Relaxed structures: Na2Bi2O3Se

In Na2Bi2O3Se, every Bi atom was replaced by In, Sb or La. Each began in the structure of Na2Bi2O3Se, and the atoms and the lattice relaxed within its symmetry.

Na2In2O3Se (Imm2), held on the lattice of Na2Bi2O3Se, relaxed in PBE (VASP):
{"group": "Imm2", "cell": {"a": 4.741, "b": 4.761, "c": 15.266}, "sites": [["In", "2a", 0, 0, 0.4507], ["In", "2b", 0, 0.5, 0.7911], ["Na", "2a", 0, 0, 0.9389], ["Na", "2b", 0, 0.5, 0.2556], ["O", "2a", 0, 0, 0.3088], ["O", "2a", 0, 0, 0.7816], ["O", "2b", 0, 0.5, 0.9297], ["Se", "2b", 0, 0.5, 0.5435]]}
